Relaxed structures: CdGe2I6

Biaxial strain was applied to CdGe2I6 in the (0001) plane. Positive strain is tensile. Indices refer to the conventional cell of the ordered crystal (P-3m1). The atoms and the rest of the lattice relaxed, so that the only stress is the imposed one.

CdGe2I6 (P-3m1), relaxed in rev-vdW-DF2 (VASP):
{"group": "P-3m1", "cell": {"a": 4.244, "c": 20.717}, "sites": [["Cd", "1a", 0, 0, 0], ["Ge", "2d", "1/3", "2/3", 0.3329], ["I", "2c", 0, 0, 0.2478], ["I", "2d", "1/3", "2/3", 0.0842], ["I", "2d", "1/3", "2/3", 0.5818]]}

CdGe2I6 (P-3m1), +1% biaxial strain in the (0001) plane, relaxed in rev-vdW-DF2 (VASP):
{"group": "P-3m1", "cell": {"a": 4.287, "c": 20.565}, "sites": [["Cd", "1a", 0, 0, 0], ["Ge", "2d", "1/3", "2/3", 0.3329], ["I", "2c", 0, 0, 0.2481], ["I", "2d", "1/3", "2/3", 0.084], ["I", "2d", "1/3", "2/3", 0.5821]]}

CdGe2I6 (P-3m1), +2% biaxial strain in the (0001) plane, relaxed in rev-vdW-DF2 (VASP):
{"group": "P-3m1", "cell": {"a": 4.329, "c": 20.412}, "sites": [["Cd", "1a", 0, 0, 0], ["Ge", "2d", "1/3", "2/3", 0.3329], ["I", "2c", 0, 0, 0.2484], ["I", "2d", "1/3", "2/3", 0.0837], ["I", "2d", "1/3", "2/3", 0.5824]]}

CdGe2I6 (P-3m1), +3% biaxial strain in the (0001) plane, relaxed in rev-vdW-DF2 (VASP):
{"group": "P-3m1", "cell": {"a": 4.372, "c": 20.26}, "sites": [["Cd", "1a", 0, 0, 0], ["Ge", "2d", "1/3", "2/3", 0.3329], ["I", "2c", 0, 0, 0.2487], ["I", "2d", "1/3", "2/3", 0.0834], ["I", "2d", "1/3", "2/3", 0.5828]]}

CdGe2I6 (P-3m1), +3% biaxial strain in the (0001) plane, other dimensions held, relaxed in rev-vdW-DF2 (VASP):
{"group": "P-3m1", "cell": {"a": 4.372, "c": 20.717}, "sites": [["Cd", "1a", 0, 0, 0], ["Ge", "2d", "1/3", "2/3", 0.3329], ["I", "2c", 0, 0, 0.2501], ["I", "2d", "1/3", "2/3", 0.0819], ["I", "2d", "1/3", "2/3", 0.5841]]}
